Computed properties of PdPtIn2 (Fm-3m)

This crystal was derived from PdNiIn2 (Fm-3m) by replacing Ni by Pt.

Method
Structure relaxed by r2SCAN in our DFT code. Also run on that structure: RPA@r2SCAN (VASP). Relaxed separately: the hybrid HSE06 (our DFT code) and PBEsol (our DFT code).

Computing times, on virtual CPUs of a shared Intel Xeon server
Method | k-points | One run
r2SCAN (our DFT code) | 10×10×10 | 79 s on 1 CPU
r2SCAN (VASP) | 10×10×10 | not given
PBEsol (our DFT code) | 10×10×10 | 60 s on 1 CPU
r2SCAN (our DFT code, second run) | 10×10×10 | 43 s on 1 CPU
HSE06 (our DFT code) | 8×8×8 | 78 s on 4 CPUs
HSE12s (our DFT code) | 8×8×8 | 80 s on 4 CPUs
RPA@r2SCAN (VASP) | n/a | not given
One run is the wall time to compute the 4-atom cell from scratch, at fixed geometry with those k-points, plus any analysis of its bands, orbitals and charges, which differs between methods. The RPA's time for a cell covers about twenty starts of its program, on the primitive cell and several k-meshes, which count as one run.

The RPA's numerical error is about 5 meV per atom in a crystal with a clear gap and 15 in one without, or at times three times that, so it doesn't resolve smaller differences. The Fermi velocity is from interpolated bands, which at times puts it 10 to 20% too low. HSE06 tends to make a metal's bands too wide and its moments too large, so a GGA is often nearer to measurement. The density of states is a broadened average over interpolated bands, and can be 20% or more from the value at the Fermi level itself.

Properties
Formation energy (eV/atom): r2SCAN gives −0.545, HSE06 gives −0.676, PBEsol gives −0.480, RPA@r2SCAN gives −0.570
Volume per atom (Å³): r2SCAN gives 17.55, HSE06 gives 17.54, PBEsol gives 17.26
Bulk modulus (GPa): HSE06 gives 145, PBEsol gives 150
Density of states at E_F (states/eV per atom): r2SCAN gives 0.31, HSE06 gives 0.27, PBEsol gives 0.35
Shear modulus (GPa): HSE06 gives 35, PBEsol gives 29
Highest phonon at Γ (cm⁻¹): r2SCAN gives 145, HSE06 gives 146, PBEsol gives 148
Mean Fermi velocity (10⁵ m/s): r2SCAN gives 11.2, HSE06 gives 13.0, PBEsol gives 10.1

It has no band gap in r2SCAN. It has none in HSE06 or HSE12s either.

Stability
At 0 K, r2SCAN finds no imaginary vibration at the zone centre.

Structure
The crystal is cubic (Fm-3m). Its primitive cell in JSON:
{"lattice_angstrom": [[0.0, 3.274, 3.274], [3.274, 0.0, 3.274], [3.274, 3.274, 0.0]], "species": ["Pt", "Pd", "In", "In"], "fractional": [[0.0, 0.0, 0.0], [0.5, 0.5, 0.5], [0.25, 0.25, 0.25], [0.75, 0.75, 0.75]]}